Crystal record: LuNbO4 (Cmc21)

LuNbO4 was built from LaTaO4 (Cmc21) by replacing Ta by Nb, then replacing La by Lu.

How was it computed?
We optimised the atoms and lattice with plane-wave r2SCAN in our DFT code, keeping the symmetry. For comparison we relaxed it with the hybrid HSE06 (our DFT code) and PBEsol (our DFT code).

Computing times, on virtual CPUs of a shared AMD EPYC server
Method | k-points | One run
r2SCAN (our DFT code) | 7×5×7 | 2.1 min on 1 CPU
PBEsol (our DFT code) | 7×5×7 | 75 s on 1 CPU
r2SCAN+rVV10 (our DFT code) | 7×5×7 | 63 s on 1 CPU
DD-r2SCANH (VASP) | 4×3×4 | not given
HSE06 (our DFT code) | 4×3×4 | 62 s on 2 CPUs
One run is the wall time to compute the 12-atom cell from scratch, at fixed geometry with those k-points, plus any analysis of its bands, orbitals and charges, which differs between methods. One run of DD-r2SCANH (VASP) leaves out the run for its permittivity. Semilocal runs correct the energies, forces and stresses of HSE06 (our DFT code) for a coarse k-mesh, and a single run's time leaves them out.

The HSE06 k-mesh is coarse, which can put its gap about 0.05 eV off.

Where are the atoms?
The crystal is orthorhombic, Cmc21 (No. 36), with a = 3.788 Å, b = 15.375 Å, c = 5.359 Å. Its sites are O 4a (0, 0.1010, 0.392), 4a (0, 0.7041, 0.243), 4a (0, 0.3340, 0.245), 4a (0, 0.5204, 0.128); Lu 4a (0, 0.1988, 0.037); Nb 4a (0, 0.5850, 0.470).

What does the calculation predict?
Property | Method and value
Band gap (eV) | r2SCAN gives 3.35, HSE06 gives 4.51, PBEsol gives 2.90
Formation energy (eV/atom) | r2SCAN gives −3.300, HSE06 gives −3.151, PBEsol gives −3.086
Volume per atom (Å³) | r2SCAN gives 13.00, HSE06 gives 13.03, PBEsol gives 12.92
Mean static permittivity | r2SCAN gives 29.9, PBEsol gives 30.4
Bulk modulus (GPa) | HSE06 gives 111, PBEsol gives 102

In r2SCAN the gap is indirect; the valence edge is mainly O p; the conduction edge is mainly Nb d. TM in the program VASP has no result, as its relaxation didn't settle in 14 steps.

What has been measured?
A sample of this composition has been made, with a cell that fits C2/c (Fulle et al., 2016).

What is known of its stability?
At 0 K, r2SCAN finds no imaginary vibration at the zone centre, though the machine-learned potential MACE-MPA-0 finds it unstable, with imaginary vibration in a supercell of 48 atoms (down to 26i cm⁻¹).